Orthorhombic CaZrO2Se from first principles

This crystal was modelled from BaTiO2S (Amm2; itself made from BaTiO3 by substitution) by replacing S by Se, then replacing Ba by Ca, then replacing Ti by Zr.

How was it computed?
Structure relaxed by PBE in the program VASP. Relaxed separately: the machine-learned potential CHGNet 0.3.0.

Computing times, on virtual CPUs of a shared server
Method | k-points | One run
PBE (VASP) | 8×10×10 | 2.8 min on 1 CPU
CHGNet 0.3.0 | n/a | under 1 s on 1 CPU
One run is the wall time to compute the 5-atom cell from scratch, at fixed geometry with those k-points, plus any analysis of its bands, orbitals and charges, which differs between methods.

A machine-learned potential finds that this structure, once disturbed, distorts and gains at least 185 meV per atom. The relaxed crystal lies within 0.1 Å of the higher symmetry P4/mmm. In a test of crystals so near a higher symmetry, about one in twenty had stopped over 1 meV per atom short of its minimum.

Where are the atoms?
The crystal is orthorhombic (Amm2). Its primitive cell in extended XYZ format, in Å:
5
Lattice="5.5129 0 0 0 2.9176 2.9176 0 -2.9176 2.9176" pbc="T T T"
O 2.756 1.453 4.366
O 2.756 -1.453 4.366
Se 0 0 2.881
Zr 2.756 0 2.898
Ca 0 0 5.795

Ca has 4 Se at 2.91 to 2.92 Å; Zr has 4 O at 2.06 and 2 Se at 2.76 Å.

What is known of its stability?
At 0 K, CHGNet 0.3.0 finds it unstable, with imaginary vibration at the zone centre (down to 199i cm⁻¹).

What does the calculation predict?
Method | Band gap (eV) | Formation energy (eV/atom) | Volume per atom (Å³) | Harmonic-mean electron mass (m_e)
PBE | 1.87 | −2.511 | 18.77 | 0.462
CHGNet 0.3.0 | n/a | n/a | 18.65 | n/a

In PBE the gap is indirect; the valence edge is mainly O p; the conduction edge is mainly Zr d.